Relaxed structures: GaBSb2

One point defect at a time was put into GaBSb2: B interstitial; Sb interstitial. The perfect cell has 32 atoms. Its lattice was held, and the atoms relaxed.

A neutral B interstitial in GaBSb2 (P-4m2), 32-atom cell, spin-polarized, relaxed in r2SCAN (VASP):
33
Lattice="7.9958 0 5.8083 0 7.9958 5.8083 0 -7.9958 5.8083" pbc="T T T"
Ga 1.949 2.045 3.018
Sb 1.883 -3.985 4.495
Sb 1.988 -0.012 4.59
Sb 6.006 0.013 4.589
B 0.038 -7.765 5.809
B 0 -3.998 5.808
B 3.767 -4.037 5.807
B 3.998 0 5.808
B 0.557 4.555 5.808
Sb 3.986 -2.009 7.027
Sb 4.01 2.009 7.028
Sb 0.013 -2.115 7.122
Sb 0.118 6.324 7.062
Ga 6.043 -2.049 8.599
Ga 1.953 2.049 8.599
Ga 5.923 -6.052 8.716
Ga 2.055 -1.924 8.709
Ga 5.942 1.925 8.709
Ga 2.073 6.053 8.716
Ga 6.046 5.951 8.826
Sb 6.113 -4.01 10.304
Sb 5.981 -0.094 10.324
Sb 2.014 0.094 10.325
Sb 2.326 -3.88 10.363
Sb 5.669 3.88 10.363
B 4.228 -3.96 11.616
B 7.957 -0.231 11.618
B 3.998 0 11.617
B 7.439 3.441 11.617
Sb 7.984 -5.881 12.929
Sb 4.092 -1.984 12.909
Sb 7.878 1.672 12.87
Sb 3.904 1.983 12.909

A neutral B interstitial in GaBSb2 (P-4m2), 32-atom cell, spin-polarized, relaxed in PBEsol (VASP):
33
Lattice="7.948 0 5.7875 0 7.948 5.7875 0 -7.948 5.7875" pbc="T T T"
Ga 1.933 2.031 3.012
Sb 1.868 -3.962 4.485
Sb 1.975 -0.014 4.585
Sb 5.973 0.014 4.584
B 0.039 -7.708 5.781
B 0 -3.974 5.787
B 3.734 -4.014 5.794
B 3.974 0 5.787
B 0.558 4.532 5.787
Sb 3.96 -1.999 6.99
Sb 3.988 1.999 6.991
Sb 0.118 6.297 7.032
Sb 0.012 -2.106 7.09
Ga 6.005 -2.041 8.563
Ga 1.943 2.041 8.563
Ga 5.881 -6.015 8.683
Ga 2.042 -1.906 8.68
Ga 5.907 1.907 8.68
Ga 2.068 6.016 8.683
Ga 6.015 5.917 8.799
Sb 6.08 -3.986 10.273
Sb 2.323 -3.856 10.331
Sb 5.944 -0.101 10.298
Sb 2.004 0.102 10.298
Sb 5.625 3.856 10.331
B 4.214 -3.935 11.581
B 7.908 -0.24 11.569
B 3.974 0 11.575
B 7.39 3.416 11.575
Sb 7.83 1.651 12.819
Sb 7.936 -5.842 12.877
Sb 4.076 -1.97 12.852
Sb 3.873 1.97 12.852

A neutral Sb interstitial in GaBSb2 (P-4m2), 32-atom cell, relaxed in r2SCAN (VASP):
{"group": "Fmm2", "cell": {"a": 15.992, "b": 15.992, "c": 11.617}, "sites": [["B", "8c", 0, 0.1134, 0.6358], ["B", "8c", 0, 0.149, 0.1386], ["B", "16e", 0.2489, 0.1272, 0.125], ["Ga", "8d", 0.1246, 0, 0.3751], ["Ga", "8d", 0.1324, 0, 0.8767], ["Ga", "16e", 0.1232, 0.2499, 0.381], ["Sb", "4a", 0, 0, 0.5192], ["Sb", "8b", 0.25, 0.25, 0.0161], ["Sb", "8c", 0, 0.0866, 0.9682], ["Sb", "8c", 0, 0.2288, 0.5279], ["Sb", "8d", 0.249, 0, 0.5216], ["Sb", "16e", 0.1252, 0.1279, 0.2363], ["Sb", "16e", 0.1289, 0.1251, 0.7354]]}

A neutral Sb interstitial in GaBSb2 (P-4m2), 32-atom cell, relaxed in PBEsol (VASP):
{"group": "Fmm2", "cell": {"a": 15.896, "b": 15.896, "c": 11.575}, "sites": [["B", "8c", 0, 0.1121, 0.6384], ["B", "8c", 0, 0.1483, 0.1377], ["B", "16e", 0.2486, 0.1274, 0.1246], ["Ga", "8d", 0.1249, 0, 0.3747], ["Ga", "8d", 0.1328, 0, 0.8785], ["Ga", "16e", 0.122, 0.2495, 0.8815], ["Sb", "4a", 0, 0, 0.5194], ["Sb", "8b", 0.25, 0.25, 0.0159], ["Sb", "8c", 0, 0.0886, 0.9643], ["Sb", "8c", 0, 0.2278, 0.5309], ["Sb", "8d", 0.2484, 0, 0.5233], ["Sb", "16e", 0.125, 0.1282, 0.235], ["Sb", "16e", 0.1294, 0.1248, 0.7347]]}
